Relaxed structures: TaTe4

In TaTe4, every Te atom was replaced by S or Se. Each began in the structure of TaTe4, and the atoms and the lattice relaxed within its symmetry.

TaTe4 (P4/mcc), relaxed in PBEsol (VASP):
{"group": "P4/mcc", "cell": {"a": 6.508, "c": 6.791}, "sites": [["Ta", "2a", 0, 0, 0.25], ["Te", "8m", 0.1443, 0.324, 0]]}

TaS4 (P4/mcc), relaxed in PBEsol (VASP):
{"group": "P4/mcc", "cell": {"a": 5.475, "c": 6.092}, "sites": [["S", "8m", 0.1289, 0.3471, 0], ["Ta", "2a", 0, 0, 0.25]]}

TaSe4 (P4/mcc), relaxed in PBEsol (VASP):
{"group": "P4/mcc", "cell": {"a": 5.894, "c": 6.345}, "sites": [["Se", "8m", 0.1389, 0.3344, 0], ["Ta", "2a", 0, 0, 0.25]]}
